Relaxed structures: TiSi

Biaxial strain was applied to TiSi in the (100) plane. Positive strain is tensile. The atoms and the rest of the lattice relaxed, so that the only stress is the imposed one.

TiSi (Pnma), relaxed in SCAN (VASP):
{"group": "Pnma", "cell": {"a": 6.503, "b": 3.626, "c": 4.98}, "sites": [["Si", "4c", 0.0443, 0.25, 0.6451], ["Ti", "4c", 0.1757, 0.25, 0.1289]]}

TiSi (Pnma), relaxed in vdW-DF2 (SIESTA):
{"group": "Pnma", "cell": {"a": 6.7, "b": 3.693, "c": 5.089}, "sites": [["Si", "4c", 0.0456, 0.25, 0.647], ["Ti", "4c", 0.1762, 0.25, 0.1279]]}

TiSi (Pnma), -0.8% biaxial strain in the (100) plane, relaxed in r2SCAN (our DFT code):
{"group": "Pnma", "cell": {"a": 6.548, "b": 3.606, "c": 4.948}, "sites": [["Si", "4c", 0.0435, 0.25, 0.6458], ["Ti", "4c", 0.1774, 0.25, 0.1288]]}

TiSi (Pnma), -0.8% biaxial strain in the (100) plane, relaxed in PBEsol (our DFT code):
{"group": "Pnma", "cell": {"a": 6.5, "b": 3.592, "c": 4.923}, "sites": [["Si", "4c", 0.0437, 0.25, 0.6475], ["Ti", "4c", 0.1776, 0.25, 0.1296]]}

TiSi (Pnma), -0.8% biaxial strain in the (100) plane, relaxed in SCAN (VASP):
{"group": "Pnma", "cell": {"a": 6.54, "b": 3.598, "c": 4.94}, "sites": [["Si", "4c", 0.0446, 0.25, 0.6454], ["Ti", "4c", 0.1757, 0.25, 0.1285]]}

TiSi (Pnma), -0.8% biaxial strain in the (100) plane, relaxed in HSE06 (our DFT code):
{"group": "Pnma", "cell": {"a": 6.508, "b": 3.589, "c": 4.94}, "sites": [["Si", "4c", 0.0445, 0.25, 0.6464], ["Ti", "4c", 0.1758, 0.25, 0.128]]}

TiSi (Pnma), +0.8% biaxial strain in the (100) plane, relaxed in r2SCAN (our DFT code):
{"group": "Pnma", "cell": {"a": 6.462, "b": 3.664, "c": 5.027}, "sites": [["Si", "4c", 0.0442, 0.25, 0.6439], ["Ti", "4c", 0.1749, 0.25, 0.1285]]}

TiSi (Pnma), +0.8% biaxial strain in the (100) plane, relaxed in PBEsol (our DFT code):
{"group": "Pnma", "cell": {"a": 6.411, "b": 3.65, "c": 5.003}, "sites": [["Si", "4c", 0.0444, 0.25, 0.6456], ["Ti", "4c", 0.1749, 0.25, 0.1293]]}

TiSi (Pnma), +0.8% biaxial strain in the (100) plane, relaxed in SCAN (VASP):
{"group": "Pnma", "cell": {"a": 6.465, "b": 3.656, "c": 5.02}, "sites": [["Si", "4c", 0.0445, 0.25, 0.6443], ["Ti", "4c", 0.1748, 0.25, 0.1285]]}

TiSi (Pnma), +0.8% biaxial strain in the (100) plane, relaxed in HSE06 (our DFT code):
{"group": "Pnma", "cell": {"a": 6.421, "b": 3.646, "c": 5.02}, "sites": [["Si", "4c", 0.0453, 0.25, 0.6445], ["Ti", "4c", 0.1731, 0.25, 0.1276]]}

TiSi (Pnma), +1.6% biaxial strain in the (100) plane, relaxed in r2SCAN (our DFT code):
{"group": "Pnma", "cell": {"a": 6.421, "b": 3.693, "c": 5.067}, "sites": [["Si", "4c", 0.0445, 0.25, 0.643], ["Ti", "4c", 0.1736, 0.25, 0.1284]]}

TiSi (Pnma), +1.6% biaxial strain in the (100) plane, relaxed in PBEsol (our DFT code):
{"group": "Pnma", "cell": {"a": 6.369, "b": 3.679, "c": 5.042}, "sites": [["Si", "4c", 0.0448, 0.25, 0.6447], ["Ti", "4c", 0.1736, 0.25, 0.1292]]}

TiSi (Pnma), +1.6% biaxial strain in the (100) plane, relaxed in SCAN (VASP):
{"group": "Pnma", "cell": {"a": 6.42, "b": 3.685, "c": 5.06}, "sites": [["Si", "4c", 0.045, 0.25, 0.6433], ["Ti", "4c", 0.1732, 0.25, 0.1279]]}

TiSi (Pnma), +1.6% biaxial strain in the (100) plane, relaxed in HSE06 (our DFT code):
{"group": "Pnma", "cell": {"a": 6.38, "b": 3.675, "c": 5.06}, "sites": [["Si", "4c", 0.0455, 0.25, 0.6437], ["Ti", "4c", 0.172, 0.25, 0.1275]]}

TiSi (Pnma), +1.6% biaxial strain in the (100) plane, relaxed in vdW-DF2 (SIESTA):
{"group": "Pnma", "cell": {"a": 6.611, "b": 3.752, "c": 5.171}, "sites": [["Si", "4c", 0.0464, 0.25, 0.6455], ["Ti", "4c", 0.1735, 0.25, 0.1277]]}

TiSi (Pnma), +1.6% biaxial strain in the (100) plane, other dimensions held, relaxed in r2SCAN (our DFT code):
{"group": "Pnma", "cell": {"a": 6.504, "b": 3.693, "c": 5.067}, "sites": [["Si", "4c", 0.0442, 0.25, 0.6436], ["Ti", "4c", 0.1748, 0.25, 0.1285]]}

TiSi (Pnma), +1.6% biaxial strain in the (100) plane, other dimensions held, relaxed in PBEsol (our DFT code):
{"group": "Pnma", "cell": {"a": 6.455, "b": 3.679, "c": 5.042}, "sites": [["Si", "4c", 0.0444, 0.25, 0.6454], ["Ti", "4c", 0.1749, 0.25, 0.1293]]}

TiSi (Pnma), +1.6% biaxial strain in the (100) plane, other dimensions held, relaxed in SCAN (VASP):
{"group": "Pnma", "cell": {"a": 6.502, "b": 3.685, "c": 5.06}, "sites": [["Si", "4c", 0.0445, 0.25, 0.6443], ["Ti", "4c", 0.1749, 0.25, 0.1289]]}

TiSi (Pnma), +1.6% biaxial strain in the (100) plane, other dimensions held, relaxed in HSE06 (our DFT code):
{"group": "Pnma", "cell": {"a": 6.464, "b": 3.675, "c": 5.06}, "sites": [["Si", "4c", 0.0453, 0.25, 0.6443], ["Ti", "4c", 0.173, 0.25, 0.1275]]}
